Relaxed structures: YScCu2Ga2

Hydrostatic pressure was applied to YScCu2Ga2. The atoms and the lattice relaxed at each pressure.

YScCu2Ga2 (P-3m1), relaxed in vdW-DF3-opt1 (Quantum ESPRESSO):
{"group": "P-3m1", "cell": {"a": 4.229, "c": 6.69}, "sites": [["Cu", "2d", "1/3", "2/3", 0.29], ["Ga", "2d", "1/3", "2/3", 0.7179], ["Sc", "1b", 0, 0, 0.5], ["Y", "1a", 0, 0, 0]]}

YScCu2Ga2 (P-3m1), relaxed in LDA (GPAW):
{"group": "P-3m1", "cell": {"a": 4.198, "c": 6.612}, "sites": [["Cu", "2d", "1/3", "2/3", 0.2908], ["Ga", "2d", "1/3", "2/3", 0.7168], ["Sc", "1b", 0, 0, 0.5], ["Y", "1a", 0, 0, 0]]}

YScCu2Ga2 (P-3m1), relaxed in r2SCAN+D3(BJ)-ATM (our DFT code):
{"group": "P-3m1", "cell": {"a": 4.245, "c": 6.743}, "sites": [["Cu", "2d", "1/3", "2/3", 0.2934], ["Ga", "2d", "1/3", "2/3", 0.7153], ["Sc", "1b", 0, 0, 0.5], ["Y", "1a", 0, 0, 0]]}

YScCu2Ga2 (P-3m1), relaxed in HSEsol (our DFT code):
{"group": "P-3m1", "cell": {"a": 4.25, "c": 6.721}, "sites": [["Cu", "2d", "1/3", "2/3", 0.2939], ["Ga", "2d", "1/3", "2/3", 0.7148], ["Sc", "1b", 0, 0, 0.5], ["Y", "1a", 0, 0, 0]]}

YScCu2Ga2 (P-3m1), relaxed in vdW-DF-cx (SIESTA):
{"group": "P-3m1", "cell": {"a": 4.269, "c": 6.678}, "sites": [["Cu", "2d", "1/3", "2/3", 0.2896], ["Ga", "2d", "1/3", "2/3", 0.7202], ["Sc", "1b", 0, 0, 0.5], ["Y", "1a", 0, 0, 0]]}

YScCu2Ga2 (P-3m1), at 3 GPa, relaxed in r2SCAN (our DFT code):
{"group": "P-3m1", "cell": {"a": 4.225, "c": 6.695}, "sites": [["Cu", "2d", "1/3", "2/3", 0.293], ["Ga", "2d", "1/3", "2/3", 0.7158], ["Sc", "1b", 0, 0, 0.5], ["Y", "1a", 0, 0, 0]]}

YScCu2Ga2 (P-3m1), at 3 GPa, relaxed in PBEsol (our DFT code):
{"group": "P-3m1", "cell": {"a": 4.204, "c": 6.598}, "sites": [["Cu", "2d", "1/3", "2/3", 0.2898], ["Ga", "2d", "1/3", "2/3", 0.7176], ["Sc", "1b", 0, 0, 0.5], ["Y", "1a", 0, 0, 0]]}

YScCu2Ga2 (P-3m1), at 3 GPa, relaxed in vdW-DF3-opt1 (Quantum ESPRESSO):
{"group": "P-3m1", "cell": {"a": 4.198, "c": 6.593}, "sites": [["Cu", "2d", "1/3", "2/3", 0.2886], ["Ga", "2d", "1/3", "2/3", 0.719], ["Sc", "1b", 0, 0, 0.5], ["Y", "1a", 0, 0, 0]]}

YScCu2Ga2 (P-3m1), at 3 GPa, relaxed in LDA (GPAW):
{"group": "P-3m1", "cell": {"a": 4.171, "c": 6.514}, "sites": [["Cu", "2d", "1/3", "2/3", 0.2889], ["Ga", "2d", "1/3", "2/3", 0.718], ["Sc", "1b", 0, 0, 0.5], ["Y", "1a", 0, 0, 0]]}

YScCu2Ga2 (P-3m1), at 3 GPa, relaxed in HSE06 (our DFT code):
{"group": "P-3m1", "cell": {"a": 4.26, "c": 6.696}, "sites": [["Cu", "2d", "1/3", "2/3", 0.2914], ["Ga", "2d", "1/3", "2/3", 0.7168], ["Sc", "1b", 0, 0, 0.5], ["Y", "1a", 0, 0, 0]]}

YScCu2Ga2 (P-3m1), at 3 GPa, relaxed in HSEsol (our DFT code):
{"group": "P-3m1", "cell": {"a": 4.216, "c": 6.632}, "sites": [["Cu", "2d", "1/3", "2/3", 0.2922], ["Ga", "2d", "1/3", "2/3", 0.716], ["Sc", "1b", 0, 0, 0.5], ["Y", "1a", 0, 0, 0]]}

YScCu2Ga2 (P-3m1), at 3 GPa, relaxed in vdW-DF-cx (SIESTA):
{"group": "P-3m1", "cell": {"a": 4.236, "c": 6.578}, "sites": [["Cu", "2d", "1/3", "2/3", 0.2881], ["Ga", "2d", "1/3", "2/3", 0.7212], ["Sc", "1b", 0, 0, 0.5], ["Y", "1a", 0, 0, 0]]}

YScCu2Ga2 (P-3m1), at 6 GPa, relaxed in r2SCAN (our DFT code):
{"group": "P-3m1", "cell": {"a": 4.196, "c": 6.609}, "sites": [["Cu", "2d", "1/3", "2/3", 0.2918], ["Ga", "2d", "1/3", "2/3", 0.7166], ["Sc", "1b", 0, 0, 0.5], ["Y", "1a", 0, 0, 0]]}

YScCu2Ga2 (P-3m1), at 6 GPa, relaxed in PBEsol (our DFT code):
{"group": "P-3m1", "cell": {"a": 4.177, "c": 6.507}, "sites": [["Cu", "2d", "1/3", "2/3", 0.2882], ["Ga", "2d", "1/3", "2/3", 0.7187], ["Sc", "1b", 0, 0, 0.5], ["Y", "1a", 0, 0, 0]]}

YScCu2Ga2 (P-3m1), at 6 GPa, relaxed in vdW-DF3-opt1 (Quantum ESPRESSO):
{"group": "P-3m1", "cell": {"a": 4.172, "c": 6.502}, "sites": [["Cu", "2d", "1/3", "2/3", 0.287], ["Ga", "2d", "1/3", "2/3", 0.7201], ["Sc", "1b", 0, 0, 0.5], ["Y", "1a", 0, 0, 0]]}

YScCu2Ga2 (P-3m1), at 6 GPa, relaxed in LDA (GPAW):
{"group": "P-3m1", "cell": {"a": 4.147, "c": 6.426}, "sites": [["Cu", "2d", "1/3", "2/3", 0.2873], ["Ga", "2d", "1/3", "2/3", 0.7191], ["Sc", "1b", 0, 0, 0.5], ["Y", "1a", 0, 0, 0]]}

YScCu2Ga2 (P-3m1), at 6 GPa, relaxed in HSE06 (our DFT code):
{"group": "P-3m1", "cell": {"a": 4.227, "c": 6.611}, "sites": [["Cu", "2d", "1/3", "2/3", 0.29], ["Ga", "2d", "1/3", "2/3", 0.7178], ["Sc", "1b", 0, 0, 0.5], ["Y", "1a", 0, 0, 0]]}

YScCu2Ga2 (P-3m1), at 6 GPa, relaxed in HSEsol (our DFT code):
{"group": "P-3m1", "cell": {"a": 4.186, "c": 6.551}, "sites": [["Cu", "2d", "1/3", "2/3", 0.2907], ["Ga", "2d", "1/3", "2/3", 0.717], ["Sc", "1b", 0, 0, 0.5], ["Y", "1a", 0, 0, 0]]}

YScCu2Ga2 (P-3m1), at 6 GPa, relaxed in vdW-DF-cx (SIESTA):
{"group": "P-3m1", "cell": {"a": 4.207, "c": 6.485}, "sites": [["Cu", "2d", "1/3", "2/3", 0.2868], ["Ga", "2d", "1/3", "2/3", 0.7219], ["Sc", "1b", 0, 0, 0.5], ["Y", "1a", 0, 0, 0]]}

YScCu2Ga2 (P-3m1), at 9 GPa, relaxed in r2SCAN (our DFT code):
{"group": "P-3m1", "cell": {"a": 4.17, "c": 6.53}, "sites": [["Cu", "2d", "1/3", "2/3", 0.2906], ["Ga", "2d", "1/3", "2/3", 0.7174], ["Sc", "1b", 0, 0, 0.5], ["Y", "1a", 0, 0, 0]]}

YScCu2Ga2 (P-3m1), at 9 GPa, relaxed in PBEsol (our DFT code):
{"group": "P-3m1", "cell": {"a": 4.153, "c": 6.425}, "sites": [["Cu", "2d", "1/3", "2/3", 0.2868], ["Ga", "2d", "1/3", "2/3", 0.7197], ["Sc", "1b", 0, 0, 0.5], ["Y", "1a", 0, 0, 0]]}

YScCu2Ga2 (P-3m1), at 9 GPa, relaxed in vdW-DF3-opt1 (Quantum ESPRESSO):
{"group": "P-3m1", "cell": {"a": 4.149, "c": 6.42}, "sites": [["Cu", "2d", "1/3", "2/3", 0.2857], ["Ga", "2d", "1/3", "2/3", 0.7209], ["Sc", "1b", 0, 0, 0.5], ["Y", "1a", 0, 0, 0]]}

YScCu2Ga2 (P-3m1), at 9 GPa, relaxed in LDA (GPAW):
{"group": "P-3m1", "cell": {"a": 4.126, "c": 6.344}, "sites": [["Cu", "2d", "1/3", "2/3", 0.2857], ["Ga", "2d", "1/3", "2/3", 0.7202], ["Sc", "1b", 0, 0, 0.5], ["Y", "1a", 0, 0, 0]]}

YScCu2Ga2 (P-3m1), at 9 GPa, relaxed in r2SCAN+D3(BJ)-ATM (our DFT code):
{"group": "P-3m1", "cell": {"a": 4.159, "c": 6.494}, "sites": [["Cu", "2d", "1/3", "2/3", 0.2895], ["Ga", "2d", "1/3", "2/3", 0.7178], ["Sc", "1b", 0, 0, 0.5], ["Y", "1a", 0, 0, 0]]}

YScCu2Ga2 (P-3m1), at 9 GPa, relaxed in HSE06 (our DFT code):
{"group": "P-3m1", "cell": {"a": 4.199, "c": 6.532}, "sites": [["Cu", "2d", "1/3", "2/3", 0.2887], ["Ga", "2d", "1/3", "2/3", 0.7186], ["Sc", "1b", 0, 0, 0.5], ["Y", "1a", 0, 0, 0]]}

YScCu2Ga2 (P-3m1), at 9 GPa, relaxed in HSEsol (our DFT code):
{"group": "P-3m1", "cell": {"a": 4.16, "c": 6.477}, "sites": [["Cu", "2d", "1/3", "2/3", 0.2894], ["Ga", "2d", "1/3", "2/3", 0.7178], ["Sc", "1b", 0, 0, 0.5], ["Y", "1a", 0, 0, 0]]}

YScCu2Ga2 (P-3m1), at 9 GPa, relaxed in vdW-DF-cx (SIESTA):
{"group": "P-3m1", "cell": {"a": 4.185, "c": 6.402}, "sites": [["Cu", "2d", "1/3", "2/3", 0.2854], ["Ga", "2d", "1/3", "2/3", 0.7231], ["Sc", "1b", 0, 0, 0.5], ["Y", "1a", 0, 0, 0]]}
